Relaxed structures: Rh3Bi2S2

In Rh3Bi2S2, one S atom in 8 was replaced by P, Se or Br. All runs used one cell of 28 atoms, in which the atoms and the lattice relaxed.

Rh3Bi2S2 (I213), relaxed in HSE12s:
{"group": "I2_13", "cell": {"a": 8.186}, "sites": [["Bi", "8a", 0.0043, 0.0043, 0.0043], ["Rh", "12b", 0, 0.25, 0.2481], ["S", "8a", 0.2246, 0.2754, 0.7246]]}

Rh3Bi2S2 (I213), relaxed in HSE06:
{"group": "I2_13", "cell": {"a": 8.223}, "sites": [["Bi", "8a", 0.0034, 0.0034, 0.0034], ["Rh", "12b", 0, 0.25, 0.2416], ["S", "8a", 0.2255, 0.2745, 0.7255]]}

P substituting for S in Rh3Bi2S2 (I213), 1 in 8, relaxed in r2SCAN:
{"group": "R3", "cell": {"a": 11.655, "c": 14.309}, "sites": [["Bi", "3a", 0, 0, 0.5032], ["Bi", "3a", 0, 0, 0.9943], ["Bi", "9b", 0, 0.5029, 0.0011], ["Bi", "9b", 0.0021, 0.5053, 0.5008], ["P", "3a", 0, 0, 0.7219], ["Rh", "9b", 0.0013, 0.75, 0.4997], ["Rh", "9b", 0.0027, 0.7454, 0.9961], ["Rh", "9b", 0.162, 0.0879, 0.8339], ["Rh", "9b", 0.1639, 0.0864, 0.3373], ["S", "3a", 0, 0, 0.2254], ["S", "9b", 0.0163, 0.4807, 0.2581], ["S", "9b", 0.0184, 0.4844, 0.7582]]}

P substituting for S in Rh3Bi2S2 (I213), 1 in 8, relaxed in PBEsol:
{"group": "R3", "cell": {"a": 11.5, "c": 14.127}, "sites": [["Bi", "3a", 0, 0, 0.5049], ["Bi", "3a", 0, 0, 0.9979], ["Bi", "9b", 0.0007, 0.5009, 0.5001], ["Bi", "9b", 0.1674, 0.8321, 0.3336], ["P", "3a", 0, 0, 0.7196], ["Rh", "9b", 0.001, 0.7496, 0.4993], ["Rh", "9b", 0.0012, 0.7473, 0.9979], ["Rh", "9b", 0.1638, 0.0862, 0.8338], ["Rh", "9b", 0.1651, 0.0846, 0.3356], ["S", "3a", 0, 0, 0.2226], ["S", "9b", 0.0191, 0.4804, 0.259], ["S", "9b", 0.0196, 0.4822, 0.759]]}

P substituting for S in Rh3Bi2S2 (I213), 1 in 8, relaxed in HSE06 (doubtful: the cells may differ in a second way, such as a distortion that only some of them made, so their differences needn't come from the stated change):
{"group": "R3", "cell": {"a": 11.601, "c": 14.223}, "sites": [["Bi", "3a", 0, 0, 0.5109], ["Bi", "3a", 0, 0, 0.9898], ["Bi", "9b", 0.0011, 0.4993, 0.0011], ["Bi", "9b", 0.0019, 0.5068, 0.5002], ["P", "3a", 0, 0, 0.7213], ["Rh", "9b", 0.0017, 0.7394, 0.9929], ["Rh", "9b", 0.0966, 0.6732, 0.173], ["Rh", "9b", 0.1633, 0.0864, 0.8314], ["Rh", "9b", 0.1652, 0.0881, 0.3379], ["S", "3a", 0, 0, 0.2273], ["S", "9b", 0.0152, 0.4803, 0.2574], ["S", "9b", 0.0215, 0.4892, 0.7562]]}

Se substituting for S in Rh3Bi2S2 (I213), 1 in 8, relaxed in r2SCAN:
{"group": "R3", "cell": {"a": 11.698, "c": 14.404}, "sites": [["Bi", "3a", 0, 0, 0.4919], ["Bi", "3a", 0, 0, 0.9963], ["Bi", "9b", 0.0031, 0.5052, 0.0014], ["Bi", "9b", 0.0042, 0.5056, 0.5022], ["Rh", "9b", 0.0023, 0.7453, 0.9976], ["Rh", "9b", 0.0047, 0.7466, 0.4953], ["Rh", "9b", 0.1643, 0.086, 0.335], ["Rh", "9b", 0.1659, 0.0851, 0.8404], ["S", "3a", 0, 0, 0.2246], ["S", "9b", 0.0164, 0.4838, 0.7584], ["S", "9b", 0.0199, 0.4858, 0.2595], ["Se", "3a", 0, 0, 0.718]]}

Se substituting for S in Rh3Bi2S2 (I213), 1 in 8, relaxed in PBEsol:
{"group": "R3", "cell": {"a": 11.53, "c": 14.202}, "sites": [["Bi", "3a", 0, 0, 0.4946], ["Bi", "3a", 0, 0, 0.9991], ["Bi", "9b", 0.0005, 0.5007, 0.0007], ["Bi", "9b", 0.0017, 0.5015, 0.5007], ["Rh", "9b", 0.0012, 0.7464, 0.9988], ["Rh", "9b", 0.002, 0.7479, 0.4975], ["Rh", "9b", 0.1655, 0.0851, 0.3339], ["Rh", "9b", 0.1674, 0.0845, 0.8388], ["S", "3a", 0, 0, 0.2221], ["S", "9b", 0.0185, 0.4818, 0.759], ["S", "9b", 0.0218, 0.4842, 0.2604], ["Se", "3a", 0, 0, 0.7153]]}

Se substituting for S in Rh3Bi2S2 (I213), 1 in 8, relaxed in HSE06 (doubtful: the cells may differ in a second way, such as a distortion that only some of them made, so their differences needn't come from the stated change):
{"group": "R3", "cell": {"a": 11.622, "c": 14.312}, "sites": [["Bi", "3a", 0, 0, 0.0022], ["Bi", "3a", 0, 0, 0.4861], ["Bi", "9b", 0.0025, 0.5096, 0.0001], ["Bi", "9b", 0.0042, 0.5007, 0.5024], ["Rh", "9b", 0.0026, 0.7408, 0.4931], ["Rh", "9b", 0.0971, 0.6755, 0.6744], ["Rh", "9b", 0.1668, 0.0878, 0.8406], ["Rh", "9b", 0.1671, 0.0822, 0.3308], ["S", "3a", 0, 0, 0.2236], ["S", "9b", 0.0155, 0.4822, 0.7577], ["S", "9b", 0.0228, 0.4895, 0.2571], ["Se", "3a", 0, 0, 0.7193]]}

Br substituting for S in Rh3Bi2S2 (I213), 1 in 8, relaxed in r2SCAN:
{"group": "R3", "cell": {"a": 11.729, "c": 14.447}, "sites": [["Bi", "3a", 0, 0, 0.4892], ["Bi", "3a", 0, 0, 0.9913], ["Bi", "9b", 0.0028, 0.5066, 0.5034], ["Bi", "9b", 0.0071, 0.5033, 0.0033], ["Br", "3a", 0, 0, 0.7139], ["Rh", "9b", 0.0042, 0.7399, 0.9957], ["Rh", "9b", 0.0065, 0.7511, 0.4955], ["Rh", "9b", 0.1651, 0.0853, 0.3329], ["Rh", "9b", 0.174, 0.0754, 0.8423], ["S", "3a", 0, 0, 0.2236], ["S", "9b", 0.0166, 0.4858, 0.7585], ["S", "9b", 0.0208, 0.4879, 0.2624]]}

Br substituting for S in Rh3Bi2S2 (I213), 1 in 8, relaxed in PBEsol:
{"group": "R3", "cell": {"a": 11.559, "c": 14.227}, "sites": [["Bi", "3a", 0, 0, 0.4908], ["Bi", "3a", 0, 0, 0.9977], ["Bi", "9b", 0.0012, 0.5026, 0.5015], ["Bi", "9b", 0.0041, 0.5011, 0.0014], ["Br", "3a", 0, 0, 0.7113], ["Rh", "9b", 0.0022, 0.7445, 0.9985], ["Rh", "9b", 0.0031, 0.7495, 0.4972], ["Rh", "9b", 0.1663, 0.0851, 0.3321], ["Rh", "9b", 0.1714, 0.079, 0.8409], ["S", "3a", 0, 0, 0.2215], ["S", "9b", 0.0182, 0.4824, 0.7594], ["S", "9b", 0.0216, 0.4856, 0.2619]]}

Br substituting for S in Rh3Bi2S2 (I213), 1 in 8, relaxed in HSE12s (doubtful: the cells may differ in a second way, such as a distortion that only some of them made, so their differences needn't come from the stated change):
{"group": "R3", "cell": {"a": 11.66, "c": 14.275}, "sites": [["Bi", "3a", 0, 0, 0.4954], ["Bi", "3a", 0, 0, 0.9759], ["Bi", "9b", 0.0008, 0.5135, 0.5017], ["Bi", "9b", 0.007, 0.4983, 0.003], ["Br", "3a", 0, 0, 0.7179], ["Rh", "9b", 0.0001, 0.7334, 0.9947], ["Rh", "9b", 0.1064, 0.6817, 0.1789], ["Rh", "9b", 0.1666, 0.0884, 0.3353], ["Rh", "9b", 0.1853, 0.0694, 0.8315], ["S", "3a", 0, 0, 0.2279], ["S", "9b", 0.0226, 0.4914, 0.7552], ["S", "9b", 0.0229, 0.4885, 0.2606]]}

Br substituting for S in Rh3Bi2S2 (I213), 1 in 8, relaxed in HSE06 (doubtful: the cells may differ in a second way, such as a distortion that only some of them made, so their differences needn't come from the stated change):
{"group": "R3", "cell": {"a": 11.691, "c": 14.282}, "sites": [["Bi", "3a", 0, 0, 0.4964], ["Bi", "3a", 0, 0, 0.9779], ["Bi", "9b", 0.0009, 0.5122, 0.5018], ["Bi", "9b", 0.0069, 0.4989, 0.003], ["Br", "3a", 0, 0, 0.7185], ["Rh", "9b", 0.0008, 0.734, 0.9941], ["Rh", "9b", 0.1044, 0.6805, 0.1766], ["Rh", "9b", 0.1656, 0.0881, 0.3353], ["Rh", "9b", 0.1849, 0.0703, 0.8339], ["S", "3a", 0, 0, 0.2268], ["S", "9b", 0.022, 0.49, 0.7546], ["S", "9b", 0.0239, 0.4891, 0.2609]]}
